Crystal record: Ge2BiSb3Se8 (Cm)

This crystal was built from Ge2BiSb3Te8 (Cm; itself made from GeSb2Te4 by substitution) by replacing Te by Se.

How was it computed?
The geometry is from PBEsol (our DFT code, 420 eV cutoff) under symmetry constraints. Single-point runs followed with the hybrid HSE06 (VASP).

Computing times, on virtual CPUs of a shared Intel Xeon (Granite Rapids) server
Method | k-points | One run
PBEsol (our DFT code) | 5×5×3 | 3.5 min on 2 CPUs
r2SCAN (our DFT code) | 5×5×3 | 3.8 min on 2 CPUs
HSE06 (VASP) | 3×3×1 | not given
One run is the wall time to compute the 14-atom cell from scratch, at fixed geometry with those k-points, plus any analysis of its bands, orbitals and charges, which differs between methods.

A machine-learned potential finds that this structure, once disturbed, distorts and gains at least 7 meV per atom. The HSE06 k-mesh misses a band edge, which was reached by a step of 0.52 eV along the PBEsol bands. Spin-orbit coupling is left out of the properties listed below, though the crystal holds Bi.

What does the calculation predict?
Property | Method and value
Band gap (eV) | HSE06 gives 0.49
Formation energy (eV/atom) | PBEsol gives −0.198
Volume per atom (Å³) | PBEsol gives 26.78

PW91 in the program VASP disagrees on the band gap, giving 0.13 eV. The machine-learned potential PET-OMat-S disagrees on the volume per atom, giving 29.17 Å³.

What is known of its stability?
At 0 K, the machine-learned potential PET-OMat-S finds it unstable, with imaginary vibration at the zone centre (down to 75i cm⁻¹).

Where are the atoms?
data_Ge2BiSb3Se8
_symmetry_space_group_name_H-M 'Cm'
_symmetry_Int_Tables_number 8
_cell_length_a 12.592
_cell_length_b 5.68
_cell_length_c 11.475
_cell_angle_alpha 90
_cell_angle_beta 113.97
_cell_angle_gamma 90
loop_
_atom_site_label
_atom_site_fract_x
_atom_site_fract_y
_atom_site_fract_z
Ge1 0.9838 0 0.9786
Ge2 0.984 0 0.481
Sb1 0.7484 0 0.109
Sb2 0.482 0 0.7356
Sb3 0.7525 0 0.613
Se1 0.0083 0 0.263
Se2 0.2473 0 0.1424
Se3 0.5098 0 0.5069
Se4 0.7658 0 0.391
Se5 0.0077 0 0.7594
Se6 0.2565 0 0.6475
Se7 0.5078 0 0.9988
Se8 0.7648 0 0.8887
Bi1 0.4814 0 0.2352